Relaxed structures: BaLa2Nb2O9

A uniaxial stress strained BaLa2Nb2O9 along [100]. Positive strain is tensile. The atoms and the rest of the lattice relaxed, so that the only stress is the imposed one.

BaLa2Nb2O9 (I4/mmm), relaxed in HSE06 (VASP):
{"group": "I4/mmm", "cell": {"a": 3.971, "c": 25.093}, "sites": [["Ba", "2a", 0, 0, 0], ["La", "4e", 0, 0, 0.2004], ["Nb", "4e", 0, 0, 0.4134], ["O", "2b", 0, 0, 0.5], ["O", "4d", 0, 0.5, 0.25], ["O", "4e", 0, 0, 0.3406], ["O", "8g", 0, 0.5, 0.0804]]}

BaLa2Nb2O9 (I4/mmm), relaxed in PBEsol (VASP):
{"group": "I4/mmm", "cell": {"a": 3.968, "c": 24.772}, "sites": [["Ba", "2a", 0, 0, 0], ["La", "4e", 0, 0, 0.2002], ["Nb", "4e", 0, 0, 0.4126], ["O", "2b", 0, 0, 0.5], ["O", "4d", 0, 0.5, 0.25], ["O", "4e", 0, 0, 0.3383], ["O", "8g", 0, 0.5, 0.0809]]}

BaLa2Nb2O9 (I4/mmm), relaxed in r2SCAN (VASP):
{"group": "I4/mmm", "cell": {"a": 3.99, "c": 24.96}, "sites": [["Ba", "2a", 0, 0, 0], ["La", "4e", 0, 0, 0.2001], ["Nb", "4e", 0, 0, 0.4125], ["O", "2b", 0, 0, 0.5], ["O", "4d", 0, 0.5, 0.25], ["O", "4e", 0, 0, 0.3389], ["O", "8g", 0, 0.5, 0.0813]]}

BaLa2Nb2O9 (I4/mmm), -1% uniaxial strain along [100], relaxed in HSE06 (VASP):
{"group": "Immm", "cell": {"a": 3.931, "b": 3.974, "c": 25.236}, "sites": [["Ba", "2a", 0, 0, 0], ["La", "4i", 0, 0, 0.2004], ["Nb", "4i", 0, 0, 0.4134], ["O", "2c", 0, 0, 0.5], ["O", "4i", 0, 0, 0.341], ["O", "4j", 0, 0.5, 0.0798], ["O", "4j", 0, 0.5, 0.2499], ["O", "4j", 0, 0.5, 0.4194]]}

BaLa2Nb2O9 (I4/mmm), -1% uniaxial strain along [100], relaxed in PBEsol (VASP):
{"group": "Immm", "cell": {"a": 3.929, "b": 3.971, "c": 24.923}, "sites": [["Ba", "2a", 0, 0, 0], ["La", "4i", 0, 0, 0.2001], ["Nb", "4i", 0, 0, 0.4127], ["O", "2c", 0, 0, 0.5], ["O", "4i", 0, 0, 0.3387], ["O", "4j", 0, 0.5, 0.0801], ["O", "4j", 0, 0.5, 0.2499], ["O", "4j", 0, 0.5, 0.419]]}

BaLa2Nb2O9 (I4/mmm), -1% uniaxial strain along [100], relaxed in r2SCAN (VASP):
{"group": "Immm", "cell": {"a": 3.951, "b": 3.994, "c": 25.106}, "sites": [["Ba", "2a", 0, 0, 0], ["La", "4i", 0, 0, 0.2], ["Nb", "4i", 0, 0, 0.4125], ["O", "2c", 0, 0, 0.5], ["O", "4i", 0, 0, 0.3393], ["O", "4j", 0, 0.5, 0.0806], ["O", "4j", 0, 0.5, 0.2499], ["O", "4j", 0, 0.5, 0.4186]]}

BaLa2Nb2O9 (I4/mmm), -0.5% uniaxial strain along [100], relaxed in HSE06 (VASP):
{"group": "Immm", "cell": {"a": 3.951, "b": 3.973, "c": 25.165}, "sites": [["Ba", "2a", 0, 0, 0], ["La", "4i", 0, 0, 0.2004], ["Nb", "4i", 0, 0, 0.4134], ["O", "2c", 0, 0, 0.5], ["O", "4i", 0, 0, 0.3408], ["O", "4j", 0, 0.5, 0.0802], ["O", "4j", 0, 0.5, 0.2499], ["O", "4j", 0, 0.5, 0.4195]]}

BaLa2Nb2O9 (I4/mmm), -0.5% uniaxial strain along [100], relaxed in PBEsol (VASP):
{"group": "Immm", "cell": {"a": 3.949, "b": 3.97, "c": 24.847}, "sites": [["Ba", "2a", 0, 0, 0], ["La", "4i", 0, 0, 0.2001], ["Nb", "4i", 0, 0, 0.4127], ["O", "2c", 0, 0, 0.5], ["O", "4i", 0, 0, 0.3385], ["O", "4j", 0, 0.5, 0.0805], ["O", "4j", 0, 0.5, 0.2499], ["O", "4j", 0, 0.5, 0.4191]]}

BaLa2Nb2O9 (I4/mmm), -0.5% uniaxial strain along [100], relaxed in r2SCAN (VASP):
{"group": "Immm", "cell": {"a": 3.971, "b": 3.992, "c": 25.033}, "sites": [["Ba", "2a", 0, 0, 0], ["La", "4i", 0, 0, 0.2001], ["Nb", "4i", 0, 0, 0.4125], ["O", "2c", 0, 0, 0.5], ["O", "4i", 0, 0, 0.3391], ["O", "4j", 0, 0.5, 0.081], ["O", "4j", 0, 0.5, 0.25], ["O", "4j", 0, 0.5, 0.4187]]}

BaLa2Nb2O9 (I4/mmm), +0.5% uniaxial strain along [100], relaxed in HSE06 (VASP):
{"group": "Immm", "cell": {"a": 3.969, "b": 3.991, "c": 25.026}, "sites": [["Ba", "2a", 0, 0, 0], ["La", "4i", 0, 0, 0.2005], ["Nb", "4i", 0, 0, 0.4133], ["O", "2c", 0, 0, 0.5], ["O", "4i", 0, 0, 0.3405], ["O", "4j", 0, 0.5, 0.0804], ["O", "4j", 0, 0.5, 0.25], ["O", "4j", 0, 0.5, 0.4193]]}

BaLa2Nb2O9 (I4/mmm), +0.5% uniaxial strain along [100], relaxed in PBEsol (VASP):
{"group": "Immm", "cell": {"a": 3.967, "b": 3.988, "c": 24.696}, "sites": [["Ba", "2a", 0, 0, 0], ["La", "4i", 0, 0, 0.2002], ["Nb", "4i", 0, 0, 0.4126], ["O", "2c", 0, 0, 0.5], ["O", "4i", 0, 0, 0.3381], ["O", "4j", 0, 0.5, 0.0809], ["O", "4j", 0, 0.5, 0.2499], ["O", "4j", 0, 0.5, 0.4188]]}

BaLa2Nb2O9 (I4/mmm), +0.5% uniaxial strain along [100], relaxed in r2SCAN (VASP):
{"group": "Immm", "cell": {"a": 3.989, "b": 4.011, "c": 24.885}, "sites": [["Ba", "2a", 0, 0, 0], ["La", "4i", 0, 0, 0.2001], ["Nb", "4i", 0, 0, 0.4124], ["O", "2c", 0, 0, 0.5], ["O", "4i", 0, 0, 0.3387], ["O", "4j", 0, 0.5, 0.0813], ["O", "4j", 0, 0.5, 0.25], ["O", "4j", 0, 0.5, 0.4184]]}

BaLa2Nb2O9 (I4/mmm), +1% uniaxial strain along [100], relaxed in HSE06 (VASP):
{"group": "Immm", "cell": {"a": 3.968, "b": 4.01, "c": 24.957}, "sites": [["Ba", "2a", 0, 0, 0], ["La", "4i", 0, 0, 0.2005], ["Nb", "4i", 0, 0, 0.4133], ["O", "2c", 0, 0, 0.5], ["O", "4i", 0, 0, 0.3403], ["O", "4j", 0, 0.5, 0.0804], ["O", "4j", 0, 0.5, 0.2499], ["O", "4j", 0, 0.5, 0.419]]}

BaLa2Nb2O9 (I4/mmm), +1% uniaxial strain along [100], relaxed in PBEsol (VASP):
{"group": "Immm", "cell": {"a": 3.966, "b": 4.008, "c": 24.619}, "sites": [["Ba", "2a", 0, 0, 0], ["La", "4i", 0, 0, 0.2003], ["Nb", "4i", 0, 0, 0.4125], ["O", "2c", 0, 0, 0.5], ["O", "4i", 0, 0, 0.3378], ["O", "4j", 0, 0.5, 0.0809], ["O", "4j", 0, 0.5, 0.2499], ["O", "4j", 0, 0.5, 0.4184]]}

BaLa2Nb2O9 (I4/mmm), +1% uniaxial strain along [100], relaxed in r2SCAN (VASP):
{"group": "Immm", "cell": {"a": 3.988, "b": 4.03, "c": 24.81}, "sites": [["Ba", "2a", 0, 0, 0], ["La", "4i", 0, 0, 0.2002], ["Nb", "4i", 0, 0, 0.4123], ["O", "2c", 0, 0, 0.5], ["O", "4i", 0, 0, 0.3385], ["O", "4j", 0, 0.5, 0.0812], ["O", "4j", 0, 0.5, 0.2499], ["O", "4j", 0, 0.5, 0.4181]]}

BaLa2Nb2O9 (I4/mmm), +1% uniaxial strain along [100], other dimensions held, relaxed in HSE06 (VASP):
{"group": "Immm", "cell": {"a": 3.971, "b": 4.01, "c": 25.096}, "sites": [["Ba", "2a", 0, 0, 0], ["La", "4i", 0, 0, 0.2006], ["Nb", "4i", 0, 0, 0.4136], ["O", "2c", 0, 0, 0.5], ["O", "4i", 0, 0, 0.3409], ["O", "4j", 0, 0.5, 0.0801], ["O", "4j", 0, 0.5, 0.2499], ["O", "4j", 0, 0.5, 0.4193]]}

BaLa2Nb2O9 (I4/mmm), +1% uniaxial strain along [100], other dimensions held, relaxed in PBEsol (VASP):
{"group": "Immm", "cell": {"a": 3.968, "b": 4.008, "c": 24.772}, "sites": [["Ba", "2a", 0, 0, 0], ["La", "4i", 0, 0, 0.2004], ["Nb", "4i", 0, 0, 0.4128], ["O", "2c", 0, 0, 0.5], ["O", "4i", 0, 0, 0.3385], ["O", "4j", 0, 0.5, 0.0805], ["O", "4j", 0, 0.5, 0.2499], ["O", "4j", 0, 0.5, 0.4188]]}

BaLa2Nb2O9 (I4/mmm), +1% uniaxial strain along [100], other dimensions held, relaxed in r2SCAN (VASP):
{"group": "Immm", "cell": {"a": 3.991, "b": 4.03, "c": 24.96}, "sites": [["Ba", "2a", 0, 0, 0], ["La", "4i", 0, 0, 0.2003], ["Nb", "4i", 0, 0, 0.4127], ["O", "2c", 0, 0, 0.5], ["O", "4i", 0, 0, 0.3391], ["O", "4j", 0, 0.5, 0.0809], ["O", "4j", 0, 0.5, 0.2499], ["O", "4j", 0, 0.5, 0.4185]]}
